Magnetic moments of Tb3Ni6Ga2 (Im-3m)

The starting structure is Materials Project mp-1192010.

VASP relaxed the atoms and the lattice in PBE, with PBE PAW potentials (Ni_pv, Ga_d, Tb_3), a 520 eV cutoff, Gaussian smearing of 0.1 eV and 4×4×4 k-points along the computed cell's own vectors. The spins are collinear and spin–orbit coupling is left out, so no moment has an orbital part. An atom's moment is the part within a sphere round it, so the atoms' moments needn't add up to the cell's.

Computing times, on virtual CPUs of a shared Intel Xeon server
Method | k-points | Work | Runs | Total CPU time
PBE (VASP) | 4×4×4 | 1 cell of 22 atoms, relaxed | 4 | 4.1 h
A total includes any relaxation, mostly from another method's geometry, and further runs for band edges, spin states, other properties or references, whose cells and meshes can differ.

The 4f electrons of Tb are frozen in the core, as in Tb³⁺, so no computed moment includes theirs. By Hund's rules the free ion has 9 μB, from spin and orbit together, and a crystal's field can lower that. The PBE formation energy is against the pure elements, each relaxed by the same method, and has no fitted corrections. In a test on known compounds, such values lay typically 0.05 eV per atom from measured enthalpies, and over 0.18 in one case of ten. It doesn't show whether the crystal is stable against other compounds.

Property | Method and value
Net spin moment of the 22-atom cell, without the 4f electrons of Tb | PBE gives 0.00 μB
Formation energy | PBE gives −0.543 eV/atom
Volume | PBE gives 16.01 Å³ per atom

In PBE the state given has no atom with a moment of 0.1 μB or more, and no gap or one of under 0.1 eV. Its spins started with sizes of 1.5 μB on Ni. The crystal was first relaxed from a start with parallel spins, and two other patterns of signs were then tried at that geometry. Both ended with much the same moments as the first. An order that wasn't tried may lie lower. The relaxation kept the symmetry of the atoms and their starting spins. Any distortions of under 0.02 Å were then averaged out.

The crystal is cubic, Im-3m (No. 229), with a = 8.899 Å. These and the sites are of the conventional cell, and the computed one has 22 atoms.

Element | Site | Position | Spin moment in PBE, without the 4f electrons of Tb (μB)
Ni | 24h | 0, 0.3367, 0.3367 | 0.00
Ga | 8c | 1/4, 1/4, 1/4 | 0.00
Tb | 12e | 0, 0, 0.2907 | 0.00